Crystal record: NiAgCu4 (Cm)

The starting structure is that of Cu (Fm-3m), with 1/6 of the Cu replaced by Ag and 1/6 of the Cu replaced by Ni in one ordered arrangement.

PBE: plane-wave DFT (GPAW), gave the structure
MACE-MPA-0: machine-learned potential, relaxed for itself

Computing times, on virtual CPUs of a shared server
Method | k-points | One run
PBE (GPAW) | 11×11×7 | 4.7 min on 8 CPUs
MACE-MPA-0 | n/a | under 1 s on 1 CPU
One run is the wall time to compute the 6-atom cell from scratch, at fixed geometry with those k-points, plus any analysis of its bands, orbitals and charges, which differs between methods.

The density of states is a broadened average over interpolated bands, and can be 20% or more from the value at the Fermi level itself. The properties listed below are for a state with no moment on Ni.

The crystal is monoclinic, Cm (No. 8), with a = 8.305 Å, b = 3.699 Å, c = 5.261 Å, β = 108.2°. Its sites are Ni 2a (0.332, 0, 0.154); Cu 2a (0.994, 0, 0.993), 2a (0.999, 0, 0.507), 2a (0.340, 0, 0.676), 2a (0.669, 0, 0.837); Ag 2a (0.666, 0, 0.333).

At 0 K, MACE-MPA-0 finds no imaginary vibration in a supercell of 48 atoms. In PBE it is unstable against its elements.

Method | Formation energy (eV/atom) | Volume per atom (Å³) | Bulk modulus (GPa) | Density of states at E_F (states/eV per atom)
PBE | 0.083 | 12.80 | n/a | 0.42
MACE-MPA-0 | 0.088 | 12.84 | 130 | n/a

It has no band gap in PBE, and the states at the Fermi level are mainly Ni d and Cu d. The force field EAM disagrees on the bulk modulus, giving 89 GPa.